Relaxed structures: MgZn3O4

One point defect at a time was put into MgZn3O4: O vacancy (next to 2 Mg and 2 Zn); Mg interstitial. The perfect cell has 32 atoms. Its lattice was held, and the atoms relaxed.

A neutral O vacancy (next to 2 Mg and 2 Zn) in MgZn3O4 (Amm2), 32-atom cell, relaxed in PBEsol (VASP):
{"group": "Imm2", "cell": {"a": 7.797, "b": 13.054, "c": 7.791}, "sites": [["Mg", "4d", 0, 0.1266, 0.8129], ["Mg", "4d", 0, 0.3773, 0.8223], ["O", "2a", 0, 0, 0.3147], ["O", "2b", 0, 0.5, 0.3172], ["O", "2b", 0, 0.5, 0.6819], ["O", "4d", 0, 0.2495, 0.3144], ["O", "4d", 0, 0.2528, 0.6828], ["O", "8e", 0.1812, 0.125, 0.992], ["O", "8e", 0.1864, 0.378, 0.001], ["Zn", "4c", 0.163, 0, 0.5216], ["Zn", "4c", 0.1812, 0.5, 0.5009], ["Zn", "4d", 0, 0.1243, 0.1794], ["Zn", "4d", 0, 0.3757, 0.182], ["Zn", "8e", 0.1815, 0.2494, 0.4996]]}

A neutral Mg interstitial in MgZn3O4 (Amm2), 32-atom cell, relaxed in PBEsol (VASP):
33
Lattice="0 0 7.7907 0 -7.7974 0 6.5272 -3.8987 -3.8954" pbc="T T T"
Mg 4.935 -3.968 -2.661
Zn 5.031 -7.61 -1.41
O 3.419 -3.891 -1.425
O 1.498 -6.451 -0.293
Zn 3.144 -5.387 -0.117
O 1.786 -1.568 -0.091
Zn 0.026 -2.506 0.021
O 4.821 -6.343 0.15
Zn 3.487 -2.555 0.068
O 5.103 -9.361 0.495
Zn 0.02 -5.323 0.606
Mg 1.637 -7.868 1.232
O 3.115 -4.038 1.421
Mg 4.871 -7.673 1.562
O 0.037 -2.642 1.941
O 0.023 -7.657 2.316
Zn 4.814 -4.262 2.288
O 3.157 -7.785 2.464
Zn 1.555 -3.719 2.51
Zn 0.013 -5.825 3.012
O 5.072 -10.351 3.602
Zn 0.026 -1.357 3.653
Zn 3.433 -9.277 3.776
O 4.795 -5.466 3.808
Zn 3.087 -6.445 3.952
O 1.759 -2.435 4.058
O 1.472 -5.444 4.372
O 3.46 -7.922 5.309
O 0.026 -0.215 5.338
Mg 1.705 -3.768 5.466
Mg 0.027 -6.06 5.81
Zn 1.767 -8.165 6.18
O 0.024 -4.05 6.547
